Tetragonal Ba2Zn3In4Sn from first principles

The starting structure is a calculated one from the Alexandria database (agm004526830).

How was it computed?
Our DFT code relaxed the cell in r2SCAN, with our DFT code's soft PAW datasets, plane waves to 500 eV, Gaussian smearing of 0.1 eV. A copy was also relaxed with PBEsol (our DFT code) and the machine-learned potential PET-OMat-S.

Computing times, on virtual CPUs of a shared AMD EPYC server
Method | k-points | One run
r2SCAN (our DFT code) | 6×6×3 | 77 s on 1 CPU
r2SCAN (VASP) | 6×6×3 | not given
PBEsol (our DFT code) | 6×6×3 | 44 s on 1 CPU
rMS-RPBEl (VASP) | 6×6×3 | not given
r2SCAN+SOC (our DFT code) | 6×6×3 | 87 s on 2 CPUs
HSE06 (our DFT code) | 6×6×3 | 70 s on 6 CPUs
PET-OMat-S | n/a | under 1 s on 1 CPU
One run is the wall time to compute the 10-atom cell from scratch, at fixed geometry with those k-points, plus any analysis of its bands, orbitals and charges, which differs between methods.

The density of states is a broadened average over interpolated bands, and can be 20% or more from the value at the Fermi level itself.

Where are the atoms?
The crystal is tetragonal (P-4m2). Its primitive cell in extended XYZ format, in Å:
10
Lattice="0 -4.7786 0 4.7786 0 0 0 0 11.7116" pbc="T T T"
Zn 0 0 0
Zn 0 -2.389 7.361
Zn 2.389 0 4.351
In 2.389 -2.389 5.856
In 0 0 5.856
In 0 -2.389 10.055
In 2.389 0 1.657
Sn 2.389 -2.389 0
Ba 0 -2.389 2.945
Ba 2.389 0 8.767

What does the calculation predict?
Property | Method and value
Formation energy (eV/atom) | r2SCAN gives −0.417, PBEsol gives −0.358, PET-OMat-S gives −0.343
Density of states within 0.4 eV of E_F (states/eV per atom) | r2SCAN gives 0.37, PBEsol gives 0.39

What is known of its stability?
At 0 K, PBEsol finds a vibration that is very soft or unstable.